Tetragonal Ni2AuAg3 from first principles

This crystal was built from Pd2AuCu3 (P4/mmm) by replacing Pd by Ni, then replacing Cu by Ag.

The geometry is from r2SCAN (our DFT code, 500 eV cutoff) under symmetry constraints. Values from the hybrid HSE06 (our DFT code) and PBEsol (our DFT code) follow a separate relaxation.

Computing times, on virtual CPUs of a shared AMD EPYC server
Method | k-points | One run
r2SCAN (our DFT code) | 13×13×4 | 95 s on 1 CPU
r2SCAN (VASP) | 13×13×4 | not given
PBEsol (our DFT code) | 13×13×4 | 62 s on 1 CPU
rSCAN (VASP) | 13×13×4 | not given
OFR2 (VASP) | 13×13×4 | not given
HSE06 (our DFT code) | 11×11×3 | 39 s on 8 CPUs
HISS (our DFT code) | 11×11×3 | 43 s on 8 CPUs
One run is the wall time to compute the 6-atom cell from scratch, at fixed geometry with those k-points, plus any analysis of its bands, orbitals and charges, which differs between methods.

The cell's proportions changed by 37% as it relaxed. r2SCAN tends to overstate a metal's moments. HSE06 tends to make a metal's bands too wide and its moments too large, so a GGA is often nearer to measurement. The density of states is a broadened average over interpolated bands, and can be 20% or more from the value at the Fermi level itself. The spins were started parallel, and another order may lie lower.

The crystal is tetragonal (P4/mmm). Its primitive cell in extended XYZ format, in Å:
6
Lattice="2.7988 0 0 0 2.7988 0 0 0 11.4842" pbc="T T T"
Ag 1.399 1.399 0
Ag 1.399 1.399 3.567
Ag 1.399 1.399 7.917
Ni 0 0 1.776
Ni 0 0 9.709
Au 0 0 5.742

Property | Method and value
Formation energy (eV/atom) | r2SCAN gives 0.213, PBEsol gives 0.178
Spin moment per atom (μB) | r2SCAN gives 0.12, HSE06 gives 0.36, PBEsol gives 0.06
Volume per atom (Å³) | r2SCAN gives 14.99, PBEsol gives 14.57
Bulk modulus (GPa) | PBEsol gives 155
Density of states at E_F (states/eV per atom) | r2SCAN gives 0.84, HSE06 gives 0.25, PBEsol gives 1.02
Shear modulus (GPa) | PBEsol gives 42

It has no band gap in r2SCAN, and the states at the Fermi level are mainly Ni d. It has none in HSE06 or HISS either. The machine-learned potential MACE-MPA-0 disagrees on the bulk modulus, giving 111 GPa.

At 0 K, r2SCAN finds no imaginary vibration at the zone centre, though the machine-learned potential MACE-MPA-0 finds it unstable, with imaginary vibration in a supercell of 24 atoms (down to 51i cm⁻¹). In r2SCAN it is unstable against its elements.